Relaxed structures: MgS2

In MgS2, every S atom was replaced by O or Te. Each began in the structure of MgS2, and the atoms and the lattice relaxed within its symmetry.

MgO2 (R-3m), relaxed in PBEsol (VASP):
{"group": "R-3m", "cell": {"a": 3.163, "c": 10.374}, "sites": [["Mg", "3b", 0, 0, 0.5], ["O", "6c", 0, 0, 0.0712]]}

MgTe2 (R-3m), unstable to distortion according to a learned potential, relaxed in PBEsol (VASP):
{"group": "R-3m", "cell": {"a": 4.503, "c": 16.56}, "sites": [["Mg", "3b", 0, 0, 0.5], ["Te", "6c", 0, 0, 0.084]]}
